Orthorhombic CuCr2Mn2O8 from first principles

The starting structure is that of Mn3V2O8 (Cmce), with V replaced by Cr, and the Mn on one of its sites replaced by Cu.

VASP relaxed the atoms and the lattice in PBE+U, with PBE PAW potentials (O, Cr_pv, Mn_pv, Cu), a 520 eV cutoff, Gaussian smearing of 0.05 eV, U = 3.7 eV on Cr d, U = 3.9 eV on Mn d and 4×4×3 k-points along the computed cell's own vectors. r2SCAN was run once at that geometry, with no U, from the same starting spins. Its potential for Cr has the 3p shell in the core. The spins are collinear and spin–orbit coupling is left out, so no moment has an orbital part. An atom's moment is the part within a sphere round it, so the atoms' moments needn't add up to the cell's. In a test, such moments on V to Ni lay typically 0.2 to 0.4 μB from measured ordered moments. In a test, a search of spin orders like the one below ended with antiparallel spins for three in four known antiferromagnets, and with parallel ones for seven in eight ferromagnets.

Computing times, on virtual CPUs of a shared Intel Xeon server
Method | k-points | Work | Runs | Total CPU time
PBE+U (VASP) | 4×4×3 | 1 cell of 26 atoms, relaxed | 10 | 14 h
r2SCAN (VASP) | 4×4×3 | 1 cell of 26 atoms, fixed geometry | 1 | 2.4 h
A total includes any relaxation, mostly from another method's geometry, and further runs for band edges, spin states, other properties or references, whose cells and meshes can differ.

A machine-learned potential finds that the relaxed structure, once disturbed, distorts and gains about 9 meV per atom or more. In a metal, r2SCAN tends to overstate moments. The PBE+U formation energy is against the pure elements, each relaxed by the same method but with no U on Cr or Mn. It includes the fitted corrections of Wang et al. (2021) that the Materials Project uses: −0.687 eV for each O, −1.999 eV for each Cr and −1.668 eV for each Mn. In a test on known compounds, such values lay typically 0.05 eV per atom from measured enthalpies, and over 0.18 in one case of ten. It doesn't show whether the crystal is stable against other compounds.

Property | Method and value
Net spin moment of the 26-atom cell | PBE+U gives 22.00 μB, r2SCAN gives 23.74 μB
Formation energy | PBE+U gives −1.726 eV/atom
Volume | PBE+U gives 11.47 Å³ per atom

In PBE+U the state given has antiparallel spins that don't cancel, and no gap or one of under 0.1 eV. Its spins started with sizes of 4 μB on Cr, 5 μB on Mn and 1 μB on Cu. The crystal was first relaxed from a start with parallel spins, and two other patterns of signs were then tried at that geometry. The first state is the one given. The nearest other had antiparallel spins that don't cancel, with a net moment of 11.58 μB for this cell, and lay 125 meV per atom of Cr, Cu or Mn above it. An order that wasn't tried may lie lower. The relaxation kept the symmetry of the atoms and their starting spins. Any distortions of under 0.02 Å were then averaged out. r2SCAN reached another spin state than PBE+U did.

The crystal is orthorhombic (Cmce). Its 26-atom cell in fractional coordinates:
a, b, c = 6.692, 6.692, 8.051 Å; α, β, γ = 90°, 90°, 124.21°
O 0.3529 0.1153 0.4963
O 0.1153 0.3529 0.5037
O 0.1471 0.3847 0.9963
O 0.3847 0.1471 0.0037
O 0.6471 0.8847 0.5037
O 0.8847 0.6471 0.4963
O 0.8529 0.6153 0.0037
O 0.6153 0.8529 0.9963
O 0.4959 0.5041 0.7454
O 0.5041 0.4959 0.2546
O 0.7549 0.2451 0.7679
O 0.2451 0.7549 0.2321
O 0.7451 0.2549 0.2679
O 0.0041 0.9959 0.2454
O 0.9959 0.0041 0.7546
O 0.2549 0.7451 0.7321
Cr 0.1257 0.8743 0.621
Cr 0.8743 0.1257 0.379
Cr 0.3743 0.6257 0.121
Cr 0.6257 0.3743 0.879
Mn 0.3815 0.1185 0.25
Mn 0.1185 0.3815 0.75
Mn 0.8815 0.6185 0.25
Mn 0.6185 0.8815 0.75
Cu 0.5 0.5 0.5
Cu 0 0 0

Spin moments in μB, in the same order of atoms:
PBE+U: −0.18 −0.18 −0.18 −0.18 −0.18 −0.18 −0.18 −0.18 −0.14 −0.14 −0.11 −0.11 −0.11 −0.14 −0.14 −0.11 2.10 2.10 2.10 2.10 4.17 4.17 4.17 4.17 −0.56 −0.56
r2SCAN: −0.05 −0.05 −0.05 −0.05 −0.05 −0.05 −0.05 −0.05 −0.01 −0.01 −0.05 −0.05 −0.05 −0.01 −0.01 −0.05 1.83 1.83 1.83 1.83 3.98 3.98 3.98 3.98 0.21 0.21